Relaxed structures: Ni2AgCu2In

In Ni2AgCu2In, every Ni atom was replaced by Co, Pd or Au. Each began in the structure of Ni2AgCu2In, and the atoms and the lattice relaxed within its symmetry.

Ni2AgCu2In (P-6m2), unstable to distortion according to a learned potential, relaxed in PBEsol (GPAW):
{"group": "P-6m2", "cell": {"a": 4.263, "c": 5.146}, "sites": [["Ag", "1e", "2/3", "1/3", 0], ["Cu", "1c", "1/3", "2/3", 0], ["Cu", "1f", "2/3", "1/3", 0.5], ["In", "1d", "1/3", "2/3", 0.5], ["Ni", "2g", 0, 0, 0.248]]}

Co2AgCu2In (P-6m2), spin-polarized, unstable to distortion according to a learned potential, relaxed in PBEsol (GPAW):
{"group": "P-6m2", "cell": {"a": 4.304, "c": 5.074}, "sites": [["Ag", "1e", "2/3", "1/3", 0], ["Co", "2g", 0, 0, 0.2504], ["Cu", "1c", "1/3", "2/3", 0], ["Cu", "1f", "2/3", "1/3", 0.5], ["In", "1d", "1/3", "2/3", 0.5]]}

Pd2AgCu2In (P-6m2), unstable to distortion according to a learned potential, relaxed in PBEsol (GPAW):
{"group": "P-6m2", "cell": {"a": 4.342, "c": 5.459}, "sites": [["Ag", "1e", "2/3", "1/3", 0], ["Cu", "1c", "1/3", "2/3", 0], ["Cu", "1f", "2/3", "1/3", 0.5], ["In", "1d", "1/3", "2/3", 0.5], ["Pd", "2g", 0, 0, 0.2495]]}

Au2AgCu2In (P-6m2), unstable to distortion according to a learned potential, relaxed in PBEsol (GPAW):
{"group": "P-6m2", "cell": {"a": 4.457, "c": 5.515}, "sites": [["Ag", "1e", "2/3", "1/3", 0], ["Au", "2g", 0, 0, 0.2481], ["Cu", "1c", "1/3", "2/3", 0], ["Cu", "1f", "2/3", "1/3", 0.5], ["In", "1d", "1/3", "2/3", 0.5]]}

Pd2AgCu2In (P-6m2), held on the lattice of Ni2AgCu2In, relaxed in r2SCAN (VASP):
{"group": "P-6m2", "cell": {"a": 4.289, "c": 5.178}, "sites": [["Ag", "1e", "2/3", "1/3", 0], ["Cu", "1c", "1/3", "2/3", 0], ["Cu", "1f", "2/3", "1/3", 0.5], ["In", "1d", "1/3", "2/3", 0.5], ["Pd", "2g", 0, 0, 0.2494]]}

Pd2AgCu2In (P-6m2), held on the lattice of Ni2AgCu2In, relaxed in PBEsol (GPAW):
{"group": "P-6m2", "cell": {"a": 4.263, "c": 5.146}, "sites": [["Ag", "1e", "2/3", "1/3", 0], ["Cu", "1c", "1/3", "2/3", 0], ["Cu", "1f", "2/3", "1/3", 0.5], ["In", "1d", "1/3", "2/3", 0.5], ["Pd", "2g", 0, 0, 0.2492]]}
